Relaxed structures: SnGeC14

Biaxial strain was applied to SnGeC14 in the (001) plane. Positive strain is tensile. The atoms and the rest of the lattice relaxed, so that the only stress is the imposed one.

SnGeC14 (P-4m2), -1% biaxial strain in the (001) plane, relaxed in PBE:
{"group": "P-4m2", "cell": {"a": 5.521, "c": 3.967}, "sites": [["C", "2g", 0, 0.5, 0.9874], ["C", "4i", 0.2536, 0.2536, 0.5], ["C", "4j", 0, 0.2836, 0.7113], ["C", "4k", 0.2328, 0.5, 0.2665], ["Ge", "1b", 0.5, 0.5, 0], ["Sn", "1a", 0, 0, 0]]}

SnGeC14 (P-4m2), -0.5% biaxial strain in the (001) plane, relaxed in PBE:
{"group": "P-4m2", "cell": {"a": 5.549, "c": 3.957}, "sites": [["C", "2g", 0, 0.5, 0.9873], ["C", "4i", 0.2537, 0.2537, 0.5], ["C", "4j", 0, 0.2837, 0.712], ["C", "4k", 0.2328, 0.5, 0.2661], ["Ge", "1b", 0.5, 0.5, 0], ["Sn", "1a", 0, 0, 0]]}

SnGeC14 (P-4m2), +0.5% biaxial strain in the (001) plane, relaxed in PBE:
{"group": "P-4m2", "cell": {"a": 5.605, "c": 3.939}, "sites": [["C", "2g", 0, 0.5, 0.9873], ["C", "4i", 0.2538, 0.2538, 0.5], ["C", "4j", 0, 0.2839, 0.7135], ["C", "4k", 0.2328, 0.5, 0.2653], ["Ge", "1b", 0.5, 0.5, 0], ["Sn", "1a", 0, 0, 0]]}

SnGeC14 (P-4m2), +1% biaxial strain in the (001) plane, relaxed in PBE:
{"group": "P-4m2", "cell": {"a": 5.633, "c": 3.929}, "sites": [["C", "2g", 0, 0.5, 0.9872], ["C", "4i", 0.2539, 0.2539, 0.5], ["C", "4j", 0, 0.284, 0.7142], ["C", "4k", 0.2327, 0.5, 0.2649], ["Ge", "1b", 0.5, 0.5, 0], ["Sn", "1a", 0, 0, 0]]}

SnGeC14 (P-4m2), +1% biaxial strain in the (001) plane, other dimensions held, relaxed in PBE:
{"group": "P-4m2", "cell": {"a": 5.633, "c": 3.948}, "sites": [["C", "2g", 0, 0.5, 0.9869], ["C", "4i", 0.2538, 0.2538, 0.5], ["C", "4j", 0, 0.2838, 0.714], ["C", "4k", 0.233, 0.5, 0.2651], ["Ge", "1b", 0.5, 0.5, 0], ["Sn", "1a", 0, 0, 0]]}
